Relaxed structures: H4MnO2Cl2

In H4MnO2Cl2, a fraction x of the O atoms was replaced by S. Every composition used one cell of 9 atoms with 2 of these sites, and the atoms and the lattice relaxed.

H4MnO2Cl2 (C2/m), spin-polarized, not the ground state, relaxed in r2SCAN+D3(BJ) (VASP):
{"group": "C2/m", "cell": {"a": 7.21, "b": 8.58, "c": 3.655, "beta": 97.63}, "sites": [["Cl", "4i", 0.2477, 0, 0.5519], ["H", "8j", 0.0834, 0.3137, 0.1621], ["Mn", "2a", 0, 0, 0], ["O", "4g", 0, 0.2463, 0]]}

H4MnO2Cl2 (C2/m), spin-polarized, not the ground state, relaxed in rev-vdW-DF2 (VASP):
{"group": "C2/m", "cell": {"a": 7.288, "b": 8.599, "c": 3.672, "beta": 98.35}, "sites": [["Cl", "4i", 0.2459, 0, 0.5565], ["H", "8j", 0.0851, 0.3136, 0.1629], ["Mn", "2a", 0, 0, 0], ["O", "4g", 0, 0.2455, 0]]}

H4MnSOCl2 (C2), spin-polarized, unstable to distortion according to a learned potential, relaxed in rev-vdW-DF2 (VASP):
{"group": "C2", "cell": {"a": 6.925, "b": 10.701, "c": 3.614, "beta": 96.29}, "sites": [["Cl", "4c", 0.244, 0.0062, 0.5356], ["H", "4c", 0.0802, 0.6804, 0.2453], ["H", "4c", 0.1131, 0.2916, 0.0742], ["Mn", "2a", 0, 0.0383, 0], ["O", "2a", 0, 0.2381, 0], ["S", "2a", 0, 0.7673, 0]]}

H4MnS2Cl2 (C2/m), spin-polarized, unstable to distortion according to a learned potential, relaxed in rev-vdW-DF2 (VASP):
{"group": "C2/m", "cell": {"a": 7.547, "b": 10.755, "c": 3.646, "beta": 93.66}, "sites": [["Cl", "4i", 0.2255, 0, 0.5058], ["H", "8j", 0.0987, 0.3306, 0.2052], ["Mn", "2a", 0, 0, 0], ["S", "4g", 0, 0.2475, 0]]}
